Relaxed structures: ZnS

The crystal structure of ZnS was changed from zinc blende to wurtzite, P63mc or rocksalt. The composition was held, and the atoms and the lattice relaxed within each structure's symmetry.

ZnS (Fm-3m), unstable to distortion according to a learned potential, relaxed in PBEsol (VASP):
{"group": "Fm-3m", "cell": {"a": 5.021}, "sites": [["S", "4b", 0, 0, 0.5], ["Zn", "4a", 0, 0, 0]]}
